Relaxed structures from a DFT study of interstitial P in Al2O3 (R-3c)

They can include metastable forms and reference structures, such as a clean host or a free molecule. Learned potentials proposed many of the starting structures, and made any amorphous part.

A periodic cell (Al32O48P, charge +5), relaxed in r2SCAN:
81
Lattice="-4.7595 -8.2436 0 -9.5189 0 0 -4.7595 -2.7479 -8.6638" pbc="T T T"
Al -9.539 -5.505 -8.492
Al -14.298 -8.251 -8.388
Al -9.492 -8.324 -8.352
Al -12.003 -4.135 -8.351
Al -7.124 -4.057 -8.353
O -8.567 -9.665 -7.615
O -13.36 -9.627 -7.58
O -15.957 -8.377 -7.579
O -11.173 -8.299 -7.63
O -13.577 -6.749 -7.581
O -6.299 -5.521 -7.629
O -13.627 -4.265 -7.616
O -11.144 -2.689 -7.629
O -6.423 -2.583 -7.615
O -8.841 -6.819 -7.507
O -11.027 -5.454 -7.51
O -8.753 -4.24 -7.509
Al -4.78 -2.756 -6.923
Al -11.947 -6.876 -6.727
Al -7.147 -6.903 -6.729
Al -9.523 -2.733 -6.727
Al -16.65 -9.628 -6.266
Al -11.933 -9.601 -6.267
Al -14.312 -5.525 -6.266
Al -9.539 -5.501 -6.072
O -10.24 -9.689 -5.486
O -5.568 -4.019 -5.486
O -12.814 -2.806 -5.487
O -15.019 -9.754 -5.414
O -7.906 -8.203 -5.368
O -12.639 -8.127 -5.414
O -15.237 -6.876 -5.415
O -10.509 -6.838 -5.38
O -7.897 -5.678 -5.38
O -12.692 -5.57 -5.364
O -10.212 -3.994 -5.38
O -8.017 -2.739 -5.363
Al -14.299 -8.252 -4.607
Al -9.586 -8.182 -4.643
Al -7.196 -4.206 -4.641
Al -11.836 -4.122 -4.642
Al -4.781 -2.759 -4.502
Al -11.94 -6.877 -4.088
Al -7.147 -6.898 -4.089
Al -9.527 -2.738 -4.089
O -8.809 -7.035 -3.253
O -11.232 -5.367 -3.252
O -10.951 -8.273 -3.229
O -6.222 -8.232 -3.243
O -13.558 -7.013 -3.243
O -6.435 -5.342 -3.228
O -8.573 -4.104 -3.249
O -11.229 -2.896 -3.228
O -8.837 -1.266 -3.244
O -4.096 -3.971 -3.143
O -6.168 -2.735 -3.142
O -4.071 -1.557 -3.142
Al -4.805 -5.625 -2.426
Al -9.539 -5.503 -2.413
Al -7.252 -1.298 -2.426
Al -2.282 -1.346 -2.425
P -4.774 -2.757 -2.164
Al -14.298 -8.25 -1.918
Al -9.509 -8.128 -1.908
Al -11.825 -4.215 -1.904
Al -7.277 -4.168 -1.904
O -5.489 -3.957 -1.187
O -3.385 -2.776 -1.187
O -5.456 -1.543 -1.192
O -12.603 -8.388 -1.08
O -7.883 -8.414 -1.101
O -10.277 -6.744 -1.088
O -5.509 -6.718 -1.081
O -12.886 -5.483 -1.102
O -8.096 -5.525 -1.087
O -10.24 -4.246 -1.087
O -7.846 -2.616 -1.103
O -10.503 -1.407 -1.082
Al -11.895 -6.878 -0.242
Al -7.17 -6.86 -0.242
Al -9.552 -2.775 -0.242

A periodic cell (Al32O48P, charge +3), relaxed in r2SCAN:
81
Lattice="-4.7595 -8.2436 0 -9.5189 0 0 -4.7595 -2.7479 -8.6638" pbc="T T T"
Al -9.502 -8.267 -8.433
Al -14.281 -8.237 -8.434
Al -7.158 -4.148 -8.434
O -13.349 -9.614 -7.615
O -15.93 -8.368 -7.583
O -11.16 -8.385 -7.614
O -8.791 -6.772 -7.583
O -6.219 -5.51 -7.583
O -6.431 -2.651 -7.614
O -8.622 -9.638 -7.531
O -13.535 -6.789 -7.531
O -10.962 -5.522 -7.524
O -13.569 -4.255 -7.523
O -8.783 -4.224 -7.53
O -11.169 -2.629 -7.524
Al -11.899 -4.135 -6.904
Al -11.858 -6.941 -6.771
Al -7.14 -6.884 -6.76
Al -4.831 -2.77 -6.77
Al -9.491 -2.697 -6.771
Al -11.9 -9.632 -6.432
Al -16.656 -9.577 -6.254
Al -14.33 -5.535 -6.254
Al -9.474 -5.541 -6.254
O -12.582 -5.522 -5.482
O -10.363 -4.036 -5.484
O -12.757 -2.855 -5.483
O -15.018 -9.754 -5.445
O -7.866 -8.138 -5.421
O -15.212 -6.886 -5.421
O -10.445 -6.871 -5.446
O -7.863 -5.631 -5.421
O -5.477 -4.03 -5.446
O -10.341 -9.741 -5.348
O -12.586 -8.231 -5.348
O -8.014 -2.685 -5.349
Al -14.344 -8.25 -4.602
Al -9.481 -8.206 -4.603
Al -7.116 -4.196 -4.603
Al -11.9 -4.136 -4.352
Al -7.14 -6.884 -4.083
Al -11.87 -6.812 -4.101
Al -9.597 -2.771 -4.101
Al -4.714 -2.824 -4.101
Al -7.14 -1.388 -3.79
O -10.9 -8.156 -3.365
O -6.363 -2.992 -3.365
O -8.918 -1.259 -3.365
O -6.247 -8.253 -3.255
O -13.527 -6.991 -3.283
O -8.772 -6.972 -3.255
O -6.402 -5.425 -3.255
O -8.614 -4.118 -3.284
O -4.041 -1.298 -3.284
O -11.162 -5.383 -3.215
O -3.831 -4.152 -3.215
O -11.188 -2.872 -3.215
Al -9.507 -5.492 -2.4
Al -4.752 -5.531 -2.4
Al -2.403 -1.386 -2.4
Al -14.331 -8.258 -1.98
Al -9.495 -8.214 -1.98
Al -7.115 -4.181 -1.981
Al -11.9 -4.136 -1.797
P -7.14 -1.389 -1.56
O -7.879 -8.38 -1.105
O -10.264 -6.787 -1.087
O -5.477 -6.778 -1.105
O -12.818 -5.542 -1.055
O -8.065 -5.497 -1.105
O -10.224 -4.23 -1.055
O -5.494 -4.231 -1.086
O -3.14 -2.639 -1.055
O -10.424 -1.395 -1.086
O -12.703 -8.379 -0.99
O -7.827 -2.711 -0.993
O -5.652 -1.322 -0.991
Al -7.141 -6.884 -0.339
Al -11.883 -6.902 -0.185
Al -4.785 -2.769 -0.185
Al -9.513 -2.739 -0.185

A periodic cell (Al32O48P, charge +5), relaxed in HSE06:
81
Lattice="-4.7595 -8.2436 0 -9.5189 0 0 -4.7595 -2.7479 -8.6638" pbc="T T T"
Al -9.575 -8.222 -8.413
Al -11.96 -4.184 -8.417
Al -7.189 -4.16 -8.411
O -13.611 -6.946 -7.554
O -8.851 -6.789 -7.555
O -11.005 -5.496 -7.562
O -8.817 -4.286 -7.557
O -6.486 -2.65 -7.551
O -13.537 -9.569 -7.55
O -8.514 -9.64 -7.497
O -15.897 -8.362 -7.533
O -11.233 -8.401 -7.538
O -6.222 -5.54 -7.543
O -13.587 -4.282 -7.544
O -11.246 -2.542 -7.48
Al -11.866 -6.859 -6.756
Al -7.235 -6.839 -6.774
Al -9.533 -2.871 -6.724
Al -4.844 -2.801 -6.728
Al -14.331 -8.27 -6.496
P -16.768 -9.701 -6.325
Al -11.88 -9.683 -6.212
Al -14.304 -5.455 -6.216
Al -9.561 -5.543 -6.235
O -15.213 -9.636 -5.532
O -7.838 -8.362 -5.546
O -12.72 -2.664 -5.507
O -10.256 -9.793 -5.402
O -12.85 -8.256 -5.404
O -15.136 -7 -5.411
O -10.508 -6.944 -5.414
O -12.66 -5.664 -5.421
O -7.863 -5.722 -5.398
O -10.27 -4.02 -5.403
O -5.49 -4.004 -5.385
O -8.147 -2.749 -5.403
Al -9.574 -8.316 -4.562
Al -11.909 -4.153 -4.56
Al -7.164 -4.154 -4.567
Al -14.305 -8.235 -4.159
Al -11.918 -6.875 -4.055
Al -7.15 -6.864 -4.009
Al -9.527 -2.843 -4.006
Al -4.852 -2.768 -3.993
O -11.041 -8.296 -3.267
O -8.819 -7.065 -3.331
O -11.203 -5.392 -3.279
O -6.388 -5.407 -3.262
O -8.592 -4.196 -3.279
O -3.846 -4.123 -3.28
O -11.193 -2.861 -3.265
O -6.275 -8.231 -3.156
O -6.482 -2.887 -3.223
O -8.872 -1.329 -3.168
O -4.069 -1.299 -3.242
O -13.531 -6.996 -3.135
Al -9.543 -5.564 -2.602
Al -4.764 -5.483 -2.381
Al -7.182 -1.408 -2.378
Al -2.429 -1.412 -2.376
Al -9.549 -8.315 -1.929
Al -11.927 -4.121 -1.929
Al -7.156 -4.145 -1.917
Al -14.326 -8.274 -1.712
O -10.303 -6.796 -1.174
O -8.049 -5.586 -1.173
O -5.515 -4.257 -1.072
O -10.26 -4.248 -1.139
O -3.141 -2.662 -1.069
O -12.663 -8.407 -1.014
O -7.924 -8.373 -1.045
O -5.473 -6.771 -0.982
O -12.832 -5.491 -1.047
O -7.922 -2.696 -1.037
O -10.505 -1.399 -1.022
O -5.741 -1.377 -1.038
Al -11.929 -6.896 -0.359
Al -7.136 -6.91 -0.247
Al -9.587 -2.77 -0.249
Al -4.797 -2.76 -0.248
Al -9.505 -5.541 -0.149

A periodic cell (Al32O48P, charge +4, net moment 1 μB), relaxed in HSE06:
81
Lattice="-4.7595 -8.2436 0 -9.5189 0 0 -4.7595 -2.7479 -8.6638" pbc="T T T"
Al -14.266 -8.213 -8.41
Al -9.507 -8.247 -8.41
Al -7.156 -4.109 -8.41
Al -11.897 -4.106 -7.863
O -13.361 -9.618 -7.61
O -15.913 -8.336 -7.552
O -11.176 -8.327 -7.609
O -8.792 -6.757 -7.552
O -6.225 -5.473 -7.552
O -6.393 -2.621 -7.61
O -8.603 -9.622 -7.545
O -13.528 -6.741 -7.545
O -10.942 -5.511 -7.515
O -13.59 -4.232 -7.514
O -8.799 -4.202 -7.545
O -11.157 -2.578 -7.514
Al -11.876 -6.879 -6.706
Al -7.137 -6.856 -6.733
Al -9.505 -2.706 -6.705
Al -4.788 -2.74 -6.705
Al -11.897 -9.604 -6.523
Al -16.658 -9.58 -6.2
Al -14.296 -5.496 -6.201
Al -9.495 -5.492 -6.201
O -14.993 -9.732 -5.39
O -7.861 -8.112 -5.396
O -15.207 -6.856 -5.396
O -10.457 -6.858 -5.391
O -12.619 -5.615 -5.394
O -7.862 -5.603 -5.396
O -10.233 -3.983 -5.395
O -5.479 -3.981 -5.39
O -12.838 -2.731 -5.394
O -10.382 -9.673 -5.329
O -12.596 -8.262 -5.328
O -7.952 -2.639 -5.328
Al -14.345 -8.217 -4.578
Al -9.47 -8.178 -4.578
Al -7.115 -4.175 -4.578
Al -11.897 -4.109 -4.52
Al -7.137 -6.856 -4.073
Al -7.137 -1.36 -4.11
Al -11.896 -6.765 -4.046
Al -9.595 -2.78 -4.046
Al -4.679 -2.779 -4.046
O -10.998 -8.205 -3.268
O -6.374 -2.836 -3.266
O -8.798 -1.282 -3.266
O -6.226 -8.244 -3.241
O -13.539 -7.004 -3.23
O -8.793 -6.95 -3.241
O -6.391 -5.373 -3.241
O -11.153 -5.34 -3.22
O -8.566 -4.084 -3.231
O -3.817 -4.136 -3.22
O -11.2 -2.847 -3.22
O -4.064 -1.236 -3.231
Al -9.516 -5.454 -2.391
Al -4.733 -5.497 -2.391
Al -2.402 -1.375 -2.391
Al -14.357 -8.22 -1.952
Al -9.468 -8.166 -1.953
Al -7.106 -4.184 -1.952
Al -11.897 -4.108 -1.877
P -7.137 -1.362 -1.73
O -7.87 -8.355 -1.091
O -10.262 -6.759 -1.078
O -5.475 -6.744 -1.091
O -12.817 -5.5 -1.054
O -8.067 -5.474 -1.091
O -10.231 -4.212 -1.054
O -5.489 -4.203 -1.077
O -3.122 -2.617 -1.055
O -10.421 -1.368 -1.077
O -12.636 -8.405 -1.004
O -7.81 -2.606 -1.008
O -5.725 -1.323 -1.007
Al -7.137 -6.857 -0.352
Al -11.861 -6.784 -0.168
Al -4.713 -2.801 -0.168
Al -9.597 -2.741 -0.168

A periodic cell (Al32O48P, charge +3), relaxed in HSE06:
81
Lattice="-4.7595 -8.2436 0 -9.5189 0 0 -4.7595 -2.7479 -8.6638" pbc="T T T"
Al -14.297 -8.27 -8.433
Al -11.881 -4.146 -8.433
Al -7.142 -4.115 -8.433
O -13.356 -9.632 -7.583
O -13.57 -6.772 -7.615
O -6.21 -5.493 -7.615
O -13.541 -4.263 -7.614
O -8.792 -4.248 -7.583
O -11.172 -2.649 -7.583
O -8.582 -9.643 -7.521
O -11.189 -8.377 -7.52
O -15.924 -8.347 -7.53
O -8.79 -6.751 -7.52
O -11 -5.516 -7.531
O -6.396 -2.666 -7.531
Al -9.52 -8.257 -6.902
Al -11.97 -6.892 -6.77
Al -7.111 -6.82 -6.77
Al -9.52 -2.762 -6.759
Al -4.719 -2.818 -6.77
Al -14.28 -5.51 -6.434
Al -16.615 -9.662 -6.252
Al -11.949 -9.655 -6.252
Al -9.516 -5.456 -6.252
O -10.201 -9.644 -5.482
O -7.984 -8.157 -5.483
O -10.377 -6.977 -5.482
O -15.002 -9.752 -5.421
O -12.615 -8.15 -5.445
O -7.878 -5.633 -5.445
O -10.246 -4.017 -5.421
O -8.073 -2.765 -5.421
O -12.827 -2.749 -5.445
O -15.153 -6.805 -5.349
O -12.722 -5.62 -5.348
O -5.446 -4.109 -5.347
Al -14.255 -8.316 -4.604
Al -11.862 -4.085 -4.604
Al -7.203 -4.129 -4.604
Al -9.52 -8.258 -4.352
Al -11.854 -6.945 -4.101
Al -7.217 -6.893 -4.101
Al -9.52 -2.762 -4.083
Al -4.731 -2.69 -4.101
Al -4.761 -5.509 -3.796
O -13.504 -7.111 -3.367
O -6.536 -5.381 -3.367
O -3.762 -4.036 -3.367
O -6.232 -8.24 -3.284
O -11.181 -5.418 -3.283
O -8.625 -4.132 -3.255
O -11.153 -2.851 -3.255
O -6.389 -2.87 -3.283
O -8.782 -1.302 -3.256
O -10.969 -8.272 -3.215
O -8.808 -6.995 -3.215
O -4.024 -1.26 -3.215
Al -9.543 -5.508 -2.401
Al -7.131 -1.41 -2.401
Al -2.367 -1.37 -2.401
Al -14.254 -8.304 -1.981
Al -11.873 -4.091 -1.981
Al -7.193 -4.136 -1.981
Al -9.52 -8.258 -1.794
P -4.76 -5.511 -1.563
O -12.633 -8.353 -1.086
O -7.844 -8.353 -1.054
O -10.278 -6.76 -1.054
O -8.045 -5.517 -1.086
O -10.258 -4.258 -1.106
O -7.857 -2.656 -1.106
O -3.124 -2.665 -1.087
O -10.446 -1.376 -1.106
O -5.68 -1.42 -1.054
O -5.445 -6.831 -0.994
O -12.794 -5.443 -0.992
O -5.562 -4.26 -0.992
Al -9.52 -2.763 -0.341
Al -11.924 -6.891 -0.184
Al -7.134 -6.86 -0.184
Al -4.743 -2.78 -0.184

A periodic cell (Al32O48P, charge +2, net moment 1 μB), relaxed in HSE06:
81
Lattice="-4.7595 -8.2436 0 -9.5189 0 0 -4.7595 -2.7479 -8.6638" pbc="T T T"
Al -14.269 -8.23 -8.42
Al -9.52 -8.237 -8.42
Al -7.141 -4.102 -8.42
Al -11.896 -4.108 -7.685
O -13.347 -9.605 -7.585
O -15.927 -8.332 -7.577
O -11.172 -8.346 -7.584
O -8.78 -6.748 -7.577
O -6.223 -5.487 -7.577
O -6.411 -2.615 -7.585
O -8.617 -9.591 -7.519
O -13.548 -6.77 -7.519
O -10.928 -5.535 -7.516
O -13.616 -4.233 -7.515
O -8.764 -4.206 -7.518
O -11.145 -2.555 -7.515
Al -11.879 -6.901 -6.711
Al -7.137 -6.856 -6.744
Al -9.486 -2.697 -6.711
Al -4.806 -2.727 -6.711
Al -11.897 -9.604 -6.379
Al -16.668 -9.569 -6.226
Al -14.301 -5.51 -6.226
Al -9.481 -5.49 -6.226
O -15.02 -9.721 -5.43
O -7.866 -8.103 -5.412
O -15.213 -6.864 -5.412
O -10.435 -6.842 -5.43
O -12.609 -5.587 -5.427
O -7.852 -5.604 -5.412
O -10.263 -3.988 -5.428
O -5.476 -4.009 -5.43
O -12.819 -2.753 -5.427
O -10.334 -9.706 -5.332
O -12.591 -8.203 -5.332
O -8.006 -2.664 -5.332
Al -14.333 -8.23 -4.593
Al -9.488 -8.181 -4.593
Al -7.109 -4.158 -4.593
Al -11.896 -4.109 -4.513
Al -7.137 -6.856 -4.081
Al -11.893 -6.78 -4.085
Al -9.584 -2.769 -4.086
Al -4.693 -2.775 -4.085
Al -7.137 -1.36 -3.621
O -10.907 -8.128 -3.341
O -13.552 -6.962 -3.273
O -8.596 -4.115 -3.274
O -6.354 -2.954 -3.34
O -8.909 -1.241 -3.341
O -4.023 -1.245 -3.273
O -6.242 -8.225 -3.248
O -8.769 -6.945 -3.247
O -6.399 -5.396 -3.248
O -11.161 -5.346 -3.237
O -3.818 -4.127 -3.237
O -11.191 -2.851 -3.237
Al -9.516 -5.471 -2.399
Al -4.747 -5.489 -2.399
Al -2.388 -1.367 -2.399
Al -14.34 -8.206 -1.971
Al -9.463 -8.187 -1.971
Al -7.127 -4.176 -1.971
Al -11.897 -4.109 -1.889
P -7.136 -1.361 -1.362
O -7.846 -8.346 -1.09
O -10.258 -6.762 -1.082
O -5.494 -6.728 -1.09
O -12.829 -5.471 -1.064
O -8.071 -5.498 -1.09
O -10.251 -4.237 -1.064
O -5.493 -4.204 -1.082
O -3.091 -2.621 -1.065
O -10.42 -1.364 -1.081
O -12.744 -8.189 -1.037
O -7.942 -2.804 -1.039
O -5.485 -1.335 -1.038
Al -7.137 -6.857 -0.296
Al -11.888 -6.789 -0.198
Al -9.579 -2.762 -0.198
Al -4.703 -2.775 -0.198

A periodic cell (Al32O48P, charge +1), relaxed in HSE06:
81
Lattice="-4.7595 -8.2436 0 -9.5189 0 0 -4.7595 -2.7479 -8.6638" pbc="T T T"
Al -14.276 -8.251 -8.433
Al -11.908 -4.136 -8.433
Al -7.136 -4.143 -8.433
O -13.372 -9.64 -7.587
Al -9.52 -8.258 -7.581
O -13.559 -6.763 -7.592
O -6.207 -5.508 -7.592
O -13.554 -4.258 -7.591
O -8.791 -4.23 -7.586
O -11.157 -2.658 -7.587
O -8.537 -9.707 -7.492
O -15.897 -8.367 -7.526
O -11.267 -8.384 -7.491
O -8.757 -6.681 -7.492
O -10.996 -5.482 -7.527
O -6.428 -2.68 -7.526
Al -9.52 -2.762 -6.752
Al -11.951 -6.859 -6.727
Al -7.093 -6.853 -6.727
Al -4.757 -2.819 -6.727
Al -14.28 -5.51 -6.331
Al -16.628 -9.655 -6.237
Al -11.936 -9.648 -6.237
Al -9.517 -5.472 -6.236
O -14.999 -9.761 -5.421
O -10.231 -9.715 -5.447
O -12.635 -8.157 -5.421
O -7.905 -8.147 -5.448
O -15.185 -6.854 -5.394
O -10.426 -6.915 -5.446
O -12.663 -5.624 -5.395
O -7.874 -5.614 -5.42
O -5.472 -4.056 -5.395
O -10.24 -4.009 -5.421
O -12.812 -2.763 -5.421
O -8.082 -2.763 -5.421
Al -14.276 -8.297 -4.605
Al -11.869 -4.114 -4.605
Al -7.176 -4.121 -4.605
Al -9.52 -8.259 -4.51
Al -11.853 -6.916 -4.115
Al -7.192 -6.909 -4.115
Al -9.52 -2.762 -4.089
Al -4.757 -2.705 -4.115
O -6.508 -5.382 -3.35
O -3.778 -4.061 -3.351
O -10.967 -8.26 -3.25
O -6.237 -8.286 -3.316
O -13.516 -7.086 -3.35
Al -4.761 -5.511 -3.26
O -11.138 -5.399 -3.315
O -8.612 -4.127 -3.255
O -11.157 -2.864 -3.255
O -6.427 -2.843 -3.315
O -8.792 -1.292 -3.255
O -4.036 -1.265 -3.25
O -8.798 -7.003 -3.25
Al -9.516 -5.517 -2.409
Al -7.137 -1.381 -2.409
Al -2.389 -1.389 -2.409
Al -14.289 -8.33 -1.963
Al -11.833 -4.108 -1.964
Al -7.197 -4.093 -1.964
Al -9.52 -8.258 -1.898
O -7.894 -8.411 -1.075
O -12.642 -8.348 -1.089
O -5.649 -7.051 -1.088
O -10.204 -6.776 -1.075
O -12.504 -5.509 -1.088
O -8.035 -5.511 -1.089
P -4.759 -5.509 -1.088
O -10.203 -4.247 -1.103
O -5.647 -3.972 -1.09
O -3.123 -2.675 -1.089
O -7.894 -2.613 -1.103
O -10.463 -1.43 -1.103
O -5.704 -1.348 -1.074
Al -9.52 -2.763 -0.279
Al -11.834 -6.912 -0.214
Al -7.198 -6.928 -0.214
Al -4.769 -2.69 -0.213

A periodic cell (Al32O48P, net moment 1 μB), relaxed in HSE06:
81
Lattice="-4.7595 -8.2436 0 -9.5189 0 0 -4.7595 -2.7479 -8.6638" pbc="T T T"
Al -14.244 -8.206 -8.454
Al -9.519 -8.223 -8.42
Al -7.161 -4.101 -8.436
Al -11.926 -4.071 -8.329
O -15.908 -8.186 -7.67
O -13.675 -4.229 -7.717
O -11.089 -2.506 -7.663
O -13.34 -9.591 -7.604
O -8.578 -9.594 -7.624
O -11.166 -8.342 -7.594
O -13.543 -6.741 -7.581
O -8.811 -6.716 -7.595
O -6.235 -5.451 -7.599
O -8.802 -4.215 -7.587
O -6.434 -2.619 -7.594
O -11.003 -5.468 -7.537
Al -7.158 -6.733 -6.75
Al -4.81 -2.733 -6.792
Al -11.901 -6.897 -6.722
Al -9.49 -2.728 -6.747
Al -16.443 -9.299 -6.436
Al -11.912 -9.621 -6.26
Al -14.253 -5.478 -6.258
Al -9.515 -5.491 -6.256
O -12.459 -3.625 -5.975
O -14.872 -9.667 -5.488
O -7.873 -7.967 -5.47
O -10.297 -9.688 -5.428
O -12.614 -8.194 -5.396
O -10.436 -6.872 -5.409
O -15.193 -6.845 -5.422
O -7.858 -5.549 -5.433
O -5.48 -3.993 -5.403
O -8.04 -2.753 -5.417
O -12.66 -5.828 -5.339
O -10.152 -4.043 -5.348
P -12.628 -2.323 -5.06
Al -14.265 -8.228 -4.569
Al -9.518 -8.232 -4.583
Al -7.152 -4.118 -4.577
Al -11.786 -4.446 -4.541
Al -11.919 -7 -4.067
Al -7.14 -6.849 -4.108
Al -9.496 -2.753 -4.086
Al -4.865 -2.819 -3.911
O -6.24 -8.257 -3.283
O -8.787 -6.969 -3.261
O -6.409 -5.378 -3.251
O -10.983 -8.276 -3.216
O -13.566 -7.028 -3.218
O -11.166 -5.484 -3.215
O -3.836 -4.212 -3.203
O -8.587 -4.131 -3.239
O -11.119 -2.902 -3.188
O -6.468 -2.864 -3.201
O -8.8 -1.273 -3.23
O -4.082 -1.21 -3.156
Al -9.503 -5.503 -2.413
Al -4.777 -5.538 -2.385
Al -2.387 -1.369 -2.389
Al -7.17 -1.376 -2.341
Al -14.3 -8.259 -1.931
Al -9.531 -8.23 -1.899
Al -11.916 -4.12 -1.905
Al -7.157 -4.119 -1.906
O -12.646 -8.358 -1.08
O -7.874 -8.339 -1.071
O -5.502 -6.764 -1.091
O -10.24 -6.731 -1.101
O -12.83 -5.496 -1.078
O -8.058 -5.492 -1.086
O -10.239 -4.226 -1.106
O -5.502 -4.228 -1.074
O -7.876 -2.64 -1.073
O -3.136 -2.63 -1.086
O -10.483 -1.366 -1.112
O -5.707 -1.363 -1.051
Al -11.903 -6.871 -0.314
Al -9.539 -2.734 -0.274
Al -7.141 -6.858 -0.24
Al -4.79 -2.729 -0.23

A periodic cell (Al32O48P, charge -1), relaxed in HSE06:
81
Lattice="-4.7595 -8.2436 0 -9.5189 0 0 -4.7595 -2.7479 -8.6638" pbc="T T T"
Al -7.178 -4.105 -8.46
Al -14.256 -8.183 -8.441
Al -9.542 -8.178 -8.442
Al -11.961 -4.031 -8.127
O -15.794 -10.681 -7.694
O -8.621 -9.523 -7.723
O -13.783 -4.161 -7.724
O -13.357 -9.564 -7.586
O -11.185 -8.326 -7.587
O -15.905 -8.18 -7.638
O -13.548 -6.704 -7.555
O -8.799 -6.708 -7.588
O -10.966 -5.521 -7.569
O -6.265 -5.456 -7.603
O -8.805 -4.204 -7.579
O -6.497 -2.598 -7.615
Al -4.88 -2.602 -6.859
Al -11.909 -6.881 -6.689
Al -7.16 -6.743 -6.744
Al -9.477 -2.72 -6.719
Al -16.405 -9.298 -6.369
Al -9.506 -5.494 -6.253
Al -11.94 -9.594 -6.249
Al -14.274 -5.449 -6.24
O -12.119 -3.93 -6.24
O -7.868 -8.024 -5.455
P -12.694 -2.621 -5.459
O -14.862 -9.662 -5.439
O -10.335 -9.665 -5.435
O -12.622 -8.179 -5.377
O -15.204 -6.855 -5.412
O -10.437 -6.867 -5.397
O -7.865 -5.583 -5.412
O -5.557 -4.044 -5.378
O -8.025 -2.733 -5.403
O -12.708 -5.838 -5.255
O -10.038 -4.048 -5.282
Al -9.516 -8.263 -4.589
Al -7.174 -4.125 -4.553
Al -14.258 -8.213 -4.537
Al -11.73 -4.399 -4.543
Al -7.139 -6.86 -4.1
Al -11.916 -6.982 -4.036
Al -4.832 -2.866 -4.003
Al -9.488 -2.737 -4.047
O -6.234 -8.258 -3.281
O -8.787 -6.987 -3.256
O -4.048 -1.276 -3.273
O -10.976 -8.277 -3.205
O -13.564 -7.032 -3.184
O -11.152 -5.468 -3.21
O -6.422 -5.395 -3.228
O -3.852 -4.195 -3.168
O -8.572 -4.127 -3.207
O -11.097 -2.903 -3.157
O -6.439 -2.864 -3.195
O -8.783 -1.267 -3.198
Al -9.501 -5.505 -2.396
Al -4.778 -5.529 -2.383
Al -2.39 -1.392 -2.443
Al -7.148 -1.384 -2.281
Al -14.293 -8.256 -1.902
Al -9.536 -8.24 -1.92
Al -11.916 -4.101 -1.913
Al -7.153 -4.105 -1.897
O -12.641 -8.354 -1.051
O -7.893 -8.337 -1.099
O -5.529 -6.754 -1.101
O -10.24 -6.716 -1.111
O -12.823 -5.471 -1.097
O -8.066 -5.48 -1.071
O -10.241 -4.218 -1.081
O -5.508 -4.226 -1.065
O -3.148 -2.618 -1.089
O -10.505 -1.356 -1.118
O -5.68 -1.355 -1.065
O -7.882 -2.641 -1.048
Al -11.916 -6.845 -0.302
Al -9.548 -2.707 -0.266
Al -7.164 -6.852 -0.245
Al -4.804 -2.713 -0.236

A periodic cell (Al32O48P, charge -2, net moment 1 μB), relaxed in HSE06:
81
Lattice="-4.7595 -8.2436 0 -9.5189 0 0 -4.7595 -2.7479 -8.6638" pbc="T T T"
Al -14.278 -8.269 -8.425
Al -9.489 -8.247 -8.419
Al -11.891 -4.133 -8.392
Al -6.995 -4.078 -8.111
O -11.131 -10.587 -7.812
O -6.155 -5.731 -7.68
O -13.393 -9.599 -7.561
O -15.931 -8.407 -7.579
O -11.145 -8.27 -7.603
O -13.461 -6.818 -7.604
O -8.777 -6.761 -7.575
O -10.937 -5.482 -7.57
O -13.545 -4.27 -7.569
O -11.178 -2.654 -7.556
O -8.591 -9.635 -7.539
O -8.764 -4.207 -7.514
Al -11.823 -6.879 -6.726
Al -7.147 -6.941 -6.716
Al -4.827 -2.787 -6.691
Al -9.551 -2.71 -6.709
Al -14.187 -5.727 -6.376
Al -11.89 -9.598 -6.337
Al -9.549 -5.513 -6.256
O -6.347 -3.823 -6.333
Al -16.687 -9.635 -6.227
O -15.227 -7.081 -5.474
O -15.062 -9.739 -5.375
O -10.262 -9.731 -5.393
O -7.891 -8.169 -5.389
O -12.61 -8.149 -5.41
O -10.403 -6.912 -5.414
O -12.475 -5.668 -5.442
O -7.955 -5.71 -5.408
O -10.248 -4.016 -5.385
O -12.783 -2.731 -5.377
O -8.194 -2.594 -5.376
Al -7.396 -4.081 -4.835
P -5.324 -4.592 -4.708
Al -9.511 -8.243 -4.554
Al -14.264 -8.283 -4.548
Al -11.911 -4.115 -4.525
Al -11.871 -6.87 -4.094
Al -7.124 -6.87 -4.029
Al -9.56 -2.699 -4.049
Al -4.764 -2.645 -3.926
O -8.583 -4.101 -3.296
O -6.193 -8.268 -3.205
O -10.97 -8.231 -3.224
O -13.508 -6.992 -3.242
O -8.819 -6.976 -3.249
O -11.135 -5.387 -3.248
O -11.122 -2.813 -3.17
O -8.79 -1.243 -3.2
O -4.006 -1.21 -3.191
O -3.668 -4.017 -3.051
O -6.402 -2.738 -3.077
O -6.553 -5.657 -2.835
Al -9.499 -5.481 -2.417
Al -4.748 -5.484 -2.415
Al -7.143 -1.324 -2.343
Al -2.362 -1.345 -2.275
Al -7.099 -4.104 -1.968
Al -14.265 -8.223 -1.9
Al -9.508 -8.213 -1.899
Al -11.858 -4.09 -1.836
O -12.613 -8.354 -1.052
O -7.87 -8.285 -1.114
O -10.26 -6.755 -1.07
O -5.36 -6.735 -1.054
O -10.206 -4.242 -1.105
O -5.445 -4.2 -1.064
O -12.767 -5.49 -1.033
O -8.12 -5.443 -1.043
O -7.862 -2.635 -1.047
O -3.058 -2.584 -1
O -10.411 -1.34 -1.005
O -5.652 -1.325 -1.009
Al -7.103 -6.796 -0.385
Al -9.505 -2.759 -0.271
Al -11.895 -6.876 -0.202
Al -4.704 -2.717 -0.224
